Relaxed structures: Ru3CoAl6

A uniaxial stress strained Ru3CoAl6 along [1-100]. Positive strain is tensile. The atoms and the rest of the lattice relaxed, so that the only stress is the imposed one.

Ru3CoAl6 (P3m1), -0.5% uniaxial strain along [1-100], relaxed in PBEsol (VASP):
{"group": "Cm", "cell": {"a": 7.114, "b": 4.136, "c": 10.04, "beta": 90.07}, "sites": [["Al", "2a", 0.0009, 0, 0.3245], ["Al", "2a", 0.001, 0, 0.8144], ["Al", "2a", 0.1658, 0.5, 0.1794], ["Al", "2a", 0.1663, 0.5, 0.676], ["Al", "2a", 0.333, 0, 0.5136], ["Al", "2a", 0.3333, 0, 0.9954], ["Co", "2a", 0.4997, 0.5, 0.5702], ["Ru", "2a", 0.1667, 0.5, 0.4295], ["Ru", "2a", 0.1668, 0.5, 0.9213], ["Ru", "2a", 0.4999, 0.5, 0.0756]]}

Ru3CoAl6 (P3m1), +0.5% uniaxial strain along [1-100], relaxed in PBEsol (VASP):
{"group": "Cm", "cell": {"a": 7.185, "b": 4.119, "c": 10.023, "beta": 90.07}, "sites": [["Al", "2a", 0.0009, 0, 0.3247], ["Al", "2a", 0.001, 0, 0.8146], ["Al", "2a", 0.1663, 0.5, 0.5131], ["Al", "2a", 0.1666, 0.5, 0.9954], ["Al", "2a", 0.3324, 0, 0.1793], ["Al", "2a", 0.333, 0, 0.6761], ["Co", "2a", 0.4997, 0.5, 0.5702], ["Ru", "2a", 0.3333, 0, 0.4296], ["Ru", "2a", 0.3335, 0, 0.9216], ["Ru", "2a", 0.4999, 0.5, 0.0755]]}

Ru3CoAl6 (P3m1), +1% uniaxial strain along [1-100], relaxed in PBEsol (VASP):
{"group": "Cm", "cell": {"a": 7.221, "b": 4.11, "c": 10.015, "beta": 90.14}, "sites": [["Al", "2a", 0.0018, 0, 0.3247], ["Al", "2a", 0.002, 0, 0.8147], ["Al", "2a", 0.166, 0.5, 0.5129], ["Al", "2a", 0.1666, 0.5, 0.9953], ["Al", "2a", 0.3315, 0, 0.1792], ["Al", "2a", 0.3326, 0, 0.6761], ["Co", "2a", 0.4993, 0.5, 0.5702], ["Ru", "2a", 0.3334, 0, 0.4296], ["Ru", "2a", 0.3336, 0, 0.9217], ["Ru", "2a", 0.4999, 0.5, 0.0754]]}

Ru3CoAl6 (P3m1), +1% uniaxial strain along [1-100], other dimensions held, relaxed in PBEsol (VASP):
{"group": "Cm", "cell": {"a": 7.221, "b": 4.128, "c": 10.031, "beta": 90.0}, "sites": [["Al", "2a", 0.0012, 0, 0.6753], ["Al", "2a", 0.0015, 0, 0.1851], ["Al", "2a", 0.1661, 0.5, 0.4875], ["Al", "2a", 0.1667, 0.5, 0.0046], ["Al", "2a", 0.3321, 0, 0.8208], ["Al", "2a", 0.3329, 0, 0.3238], ["Co", "2a", 0.4994, 0.5, 0.4299], ["Ru", "2a", 0.3333, 0, 0.5702], ["Ru", "2a", 0.3336, 0, 0.0781], ["Ru", "2a", 0.4999, 0.5, 0.9247]]}
